Relaxed structures: Ta2Se

In Ta2Se, one Ta atom in 16 (13-fold site) was replaced by Mg, Ca or Pt. All runs used one cell of 24 atoms, in which the atoms and the lattice relaxed.

Ta2Se (P4/nmm), relaxed in r2SCAN+D3(BJ)-ATM:
{"group": "P4/nmm", "origin": 2, "cell": {"a": 3.369, "c": 10.003}, "sites": [["Se", "2c", 0.25, 0.25, 0.3593], ["Ta", "2c", 0.25, 0.25, 0.0759], ["Ta", "2c", 0.25, 0.25, 0.7612]]}

Mg substituting for Ta (13-fold site) in Ta2Se (P4/nmm), 1 in 16, relaxed in r2SCAN+D3(BJ):
{"group": "I4mm", "cell": {"a": 6.739, "c": 19.929}, "sites": [["Mg", "2a", 0, 0, 0.3789], ["Se", "2a", 0, 0, 0.1817], ["Se", "2a", 0, 0, 0.6787], ["Se", "4b", 0, 0.5, 0.1812], ["Se", "8c", 0.245, 0.245, 0.8204], ["Ta", "2a", 0, 0, 0.0394], ["Ta", "2a", 0, 0, 0.5375], ["Ta", "2a", 0, 0, 0.8781], ["Ta", "4b", 0, 0.5, 0.0384], ["Ta", "4b", 0, 0.5, 0.3795], ["Ta", "8c", 0.2487, 0.2487, 0.1197], ["Ta", "8c", 0.2499, 0.2499, 0.4618]]}

Mg substituting for Ta (13-fold site) in Ta2Se (P4/nmm), 1 in 16, relaxed in rVV10:
{"group": "I4mm", "cell": {"a": 6.833, "c": 20.406}, "sites": [["Mg", "2a", 0, 0, 0.3819], ["Se", "2a", 0, 0, 0.1809], ["Se", "2a", 0, 0, 0.6782], ["Se", "4b", 0, 0.5, 0.1807], ["Se", "8c", 0.2449, 0.2449, 0.8209], ["Ta", "2a", 0, 0, 0.0387], ["Ta", "2a", 0, 0, 0.5372], ["Ta", "2a", 0, 0, 0.8795], ["Ta", "4b", 0, 0.5, 0.0379], ["Ta", "4b", 0, 0.5, 0.3816], ["Ta", "8c", 0.2488, 0.2488, 0.1178], ["Ta", "8c", 0.25, 0.25, 0.4622]]}

Ca substituting for Ta (13-fold site) in Ta2Se (P4/nmm), 1 in 16, relaxed in r2SCAN+D3(BJ):
{"group": "I4mm", "cell": {"a": 6.789, "c": 19.885}, "sites": [["Ca", "2a", 0, 0, 0.3605], ["Se", "2a", 0, 0, 0.1828], ["Se", "2a", 0, 0, 0.6791], ["Se", "4b", 0, 0.5, 0.1813], ["Se", "8c", 0.2346, 0.2346, 0.8206], ["Ta", "2a", 0, 0, 0.0401], ["Ta", "2a", 0, 0, 0.5386], ["Ta", "2a", 0, 0, 0.8822], ["Ta", "4b", 0, 0.5, 0.039], ["Ta", "4b", 0, 0.5, 0.3804], ["Ta", "8c", 0.2489, 0.2489, 0.4629], ["Ta", "8c", 0.2489, 0.2489, 0.1204]]}

Ca substituting for Ta (13-fold site) in Ta2Se (P4/nmm), 1 in 16, relaxed in rVV10:
{"group": "I4mm", "cell": {"a": 6.883, "c": 20.343}, "sites": [["Ca", "2a", 0, 0, 0.3638], ["Se", "2a", 0, 0, 0.1819], ["Se", "2a", 0, 0, 0.679], ["Se", "4b", 0, 0.5, 0.1808], ["Se", "8c", 0.2352, 0.2352, 0.821], ["Ta", "2a", 0, 0, 0.0393], ["Ta", "2a", 0, 0, 0.5383], ["Ta", "2a", 0, 0, 0.8833], ["Ta", "4b", 0, 0.5, 0.0385], ["Ta", "4b", 0, 0.5, 0.3823], ["Ta", "8c", 0.2492, 0.2492, 0.4633], ["Ta", "8c", 0.2492, 0.2492, 0.1185]]}

Pt substituting for Ta (13-fold site) in Ta2Se (P4/nmm), 1 in 16, relaxed in r2SCAN+D3(BJ):
{"group": "I4mm", "cell": {"a": 6.725, "c": 20.077}, "sites": [["Pt", "2a", 0, 0, 0.3986], ["Se", "2a", 0, 0, 0.1797], ["Se", "2a", 0, 0, 0.6802], ["Se", "4b", 0, 0.5, 0.179], ["Se", "8c", 0.2446, 0.2446, 0.8197], ["Ta", "2a", 0, 0, 0.0387], ["Ta", "2a", 0, 0, 0.5404], ["Ta", "2a", 0, 0, 0.8769], ["Ta", "4b", 0, 0.5, 0.0373], ["Ta", "4b", 0, 0.5, 0.3772], ["Ta", "8c", 0.2482, 0.2482, 0.9614], ["Ta", "8c", 0.2493, 0.2493, 0.6186]]}

Pt substituting for Ta (13-fold site) in Ta2Se (P4/nmm), 1 in 16, relaxed in rVV10:
{"group": "I4mm", "cell": {"a": 6.819, "c": 20.544}, "sites": [["Pt", "2a", 0, 0, 0.3995], ["Se", "2a", 0, 0, 0.1795], ["Se", "2a", 0, 0, 0.6797], ["Se", "4b", 0, 0.5, 0.1788], ["Se", "8c", 0.2439, 0.2439, 0.8198], ["Ta", "2a", 0, 0, 0.0383], ["Ta", "2a", 0, 0, 0.54], ["Ta", "2a", 0, 0, 0.8785], ["Ta", "4b", 0, 0.5, 0.0369], ["Ta", "4b", 0, 0.5, 0.3792], ["Ta", "8c", 0.2478, 0.2478, 0.962], ["Ta", "8c", 0.2493, 0.2493, 0.6169]]}

Pt substituting for Ta (13-fold site) in Ta2Se (P4/nmm), 1 in 16, relaxed in r2SCAN+D3(BJ)-ATM:
{"group": "I4mm", "cell": {"a": 6.735, "c": 20.278}, "sites": [["Pt", "2a", 0, 0, 0.3996], ["Se", "2a", 0, 0, 0.1781], ["Se", "2a", 0, 0, 0.6787], ["Se", "4b", 0, 0.5, 0.1775], ["Se", "8c", 0.2443, 0.2443, 0.8212], ["Ta", "2a", 0, 0, 0.0383], ["Ta", "2a", 0, 0, 0.5402], ["Ta", "2a", 0, 0, 0.8781], ["Ta", "4b", 0, 0.5, 0.037], ["Ta", "4b", 0, 0.5, 0.3784], ["Ta", "8c", 0.2482, 0.2482, 0.9617], ["Ta", "8c", 0.2492, 0.2492, 0.6174]]}
